Relaxed structures: TiAl4

In TiAl4, every Ti atom was replaced by Nb, Mo or Ta. Each began in the structure of TiAl4, and the atoms and the lattice relaxed within its symmetry.

TiAl4 (R-3m), relaxed in r2SCAN (our DFT code):
{"group": "R-3m", "cell": {"a": 2.911, "c": 33.418}, "sites": [["Al", "6c", 0, 0, 0.1993], ["Al", "6c", 0, 0, 0.4001], ["Ti", "3a", 0, 0, 0]]}

TiAl4 (R-3m), relaxed in PBEsol (our DFT code):
{"group": "R-3m", "cell": {"a": 2.912, "c": 33.386}, "sites": [["Al", "6c", 0, 0, 0.1996], ["Al", "6c", 0, 0, 0.3996], ["Ti", "3a", 0, 0, 0]]}

TiAl4 (R-3m), relaxed in AM05 (VASP):
{"group": "R-3m", "cell": {"a": 2.907, "c": 33.395}, "sites": [["Al", "6c", 0, 0, 0.1996], ["Al", "6c", 0, 0, 0.3996], ["Ti", "3a", 0, 0, 0]]}

TiAl4 (R-3m), relaxed in MS1 (VASP):
{"group": "R-3m", "cell": {"a": 2.939, "c": 33.38}, "sites": [["Al", "6c", 0, 0, 0.1993], ["Al", "6c", 0, 0, 0.4], ["Ti", "3a", 0, 0, 0]]}

TiAl4 (R-3m), relaxed in r2SCAN+SOC (our DFT code):
{"group": "R-3m", "cell": {"a": 2.912, "c": 33.439}, "sites": [["Al", "6c", 0, 0, 0.1993], ["Al", "6c", 0, 0, 0.4], ["Ti", "3a", 0, 0, 0]]}

TiAl4 (R-3m), relaxed in HSE06 (our DFT code):
{"group": "R-3m", "cell": {"a": 2.924, "c": 33.479}, "sites": [["Al", "6c", 0, 0, 0.1995], ["Al", "6c", 0, 0, 0.3992], ["Ti", "3a", 0, 0, 0]]}

TiAl4 (R-3m), relaxed in optB88-vdW (CP2K):
{"group": "R-3m", "cell": {"a": 2.956, "c": 33.349}, "sites": [["Al", "6c", 0, 0, 0.1994], ["Al", "6c", 0, 0, 0.4], ["Ti", "3a", 0, 0, 0]]}

NbAl4 (R-3m), relaxed in PBEsol (our DFT code):
{"group": "R-3m", "cell": {"a": 2.944, "c": 33.315}, "sites": [["Al", "6c", 0, 0, 0.1992], ["Al", "6c", 0, 0, 0.4006], ["Nb", "3a", 0, 0, 0]]}

NbAl4 (R-3m), relaxed in AM05 (VASP):
{"group": "R-3m", "cell": {"a": 2.942, "c": 33.318}, "sites": [["Al", "6c", 0, 0, 0.1992], ["Al", "6c", 0, 0, 0.4007], ["Nb", "3a", 0, 0, 0]]}

NbAl4 (R-3m), relaxed in MS1 (VASP):
{"group": "R-3m", "cell": {"a": 2.969, "c": 33.207}, "sites": [["Al", "6c", 0, 0, 0.199], ["Al", "6c", 0, 0, 0.4009], ["Nb", "3a", 0, 0, 0]]}

NbAl4 (R-3m), relaxed in r2SCAN+SOC (our DFT code):
{"group": "R-3m", "cell": {"a": 2.948, "c": 33.344}, "sites": [["Al", "6c", 0, 0, 0.1989], ["Al", "6c", 0, 0, 0.4011], ["Nb", "3a", 0, 0, 0]]}

NbAl4 (R-3m), relaxed in HSE06 (our DFT code):
{"group": "R-3m", "cell": {"a": 2.96, "c": 33.337}, "sites": [["Al", "6c", 0, 0, 0.1992], ["Al", "6c", 0, 0, 0.4001], ["Nb", "3a", 0, 0, 0]]}

NbAl4 (R-3m), relaxed in optB88-vdW (CP2K):
{"group": "R-3m", "cell": {"a": 2.993, "c": 33.17}, "sites": [["Al", "6c", 0, 0, 0.199], ["Al", "6c", 0, 0, 0.4012], ["Nb", "3a", 0, 0, 0]]}

MoAl4 (R-3m), relaxed in PBEsol (our DFT code):
{"group": "R-3m", "cell": {"a": 2.813, "c": 34.705}, "sites": [["Al", "6c", 0, 0, 0.201], ["Al", "6c", 0, 0, 0.3969], ["Mo", "3a", 0, 0, 0]]}

MoAl4 (R-3m), relaxed in AM05 (VASP):
{"group": "R-3m", "cell": {"a": 2.808, "c": 34.647}, "sites": [["Al", "6c", 0, 0, 0.2009], ["Al", "6c", 0, 0, 0.397], ["Mo", "3a", 0, 0, 0]]}

MoAl4 (R-3m), relaxed in MS1 (VASP):
{"group": "R-3m", "cell": {"a": 2.822, "c": 34.935}, "sites": [["Al", "6c", 0, 0, 0.2011], ["Al", "6c", 0, 0, 0.3968], ["Mo", "3a", 0, 0, 0]]}

MoAl4 (R-3m), relaxed in r2SCAN+SOC (our DFT code):
{"group": "R-3m", "cell": {"a": 2.813, "c": 34.693}, "sites": [["Al", "6c", 0, 0, 0.2008], ["Al", "6c", 0, 0, 0.3975], ["Mo", "3a", 0, 0, 0]]}

MoAl4 (R-3m), relaxed in HSE06 (our DFT code):
{"group": "R-3m", "cell": {"a": 2.816, "c": 34.742}, "sites": [["Al", "6c", 0, 0, 0.2005], ["Al", "6c", 0, 0, 0.3971], ["Mo", "3a", 0, 0, 0]]}

MoAl4 (R-3m), relaxed in optB88-vdW (CP2K):
{"group": "R-3m", "cell": {"a": 2.837, "c": 35.083}, "sites": [["Al", "6c", 0, 0, 0.2011], ["Al", "6c", 0, 0, 0.3968], ["Mo", "3a", 0, 0, 0]]}

TaAl4 (R-3m), relaxed in r2SCAN (our DFT code):
{"group": "R-3m", "cell": {"a": 2.939, "c": 33.289}, "sites": [["Al", "6c", 0, 0, 0.1989], ["Al", "6c", 0, 0, 0.401], ["Ta", "3a", 0, 0, 0]]}

TaAl4 (R-3m), relaxed in PBEsol (our DFT code):
{"group": "R-3m", "cell": {"a": 2.938, "c": 33.3}, "sites": [["Al", "6c", 0, 0, 0.1991], ["Al", "6c", 0, 0, 0.4006], ["Ta", "3a", 0, 0, 0]]}

TaAl4 (R-3m), relaxed in AM05 (VASP):
{"group": "R-3m", "cell": {"a": 2.93, "c": 33.337}, "sites": [["Al", "6c", 0, 0, 0.1991], ["Al", "6c", 0, 0, 0.4006], ["Ta", "3a", 0, 0, 0]]}

TaAl4 (R-3m), relaxed in MS1 (VASP):
{"group": "R-3m", "cell": {"a": 2.95, "c": 33.248}, "sites": [["Al", "6c", 0, 0, 0.199], ["Al", "6c", 0, 0, 0.4007], ["Ta", "3a", 0, 0, 0]]}

TaAl4 (R-3m), relaxed in r2SCAN+SOC (our DFT code):
{"group": "R-3m", "cell": {"a": 2.94, "c": 33.273}, "sites": [["Al", "6c", 0, 0, 0.1989], ["Al", "6c", 0, 0, 0.401], ["Ta", "3a", 0, 0, 0]]}

TaAl4 (R-3m), relaxed in HSE06 (our DFT code):
{"group": "R-3m", "cell": {"a": 2.955, "c": 33.33}, "sites": [["Al", "6c", 0, 0, 0.1991], ["Al", "6c", 0, 0, 0.4002], ["Ta", "3a", 0, 0, 0]]}

TaAl4 (R-3m), relaxed in optB88-vdW (CP2K):
{"group": "R-3m", "cell": {"a": 2.985, "c": 33.171}, "sites": [["Al", "6c", 0, 0, 0.1989], ["Al", "6c", 0, 0, 0.4012], ["Ta", "3a", 0, 0, 0]]}
